Relaxed structures: CoMnS3

In CoMnS3, every Co atom was replaced by Fe or Sn. Each began in the structure of CoMnS3, and the atoms and the lattice relaxed within its symmetry.

SnMnS3 (P21/m), held on the lattice of CoMnS3, spin-polarized, relaxed in PBEsol (VASP):
{"group": "P2_1/m", "cell": {"a": 5.831, "b": 3.263, "c": 7.789, "beta": 104.07}, "sites": [["Mn", "2e", 0.3897, 0.75, 0.8932], ["S", "2e", 0.016, 0.75, 0.7239], ["S", "2e", 0.2383, 0.25, 0.0176], ["S", "2e", 0.4538, 0.25, 0.7137], ["Sn", "2e", 0.236, 0.75, 0.4632]]}
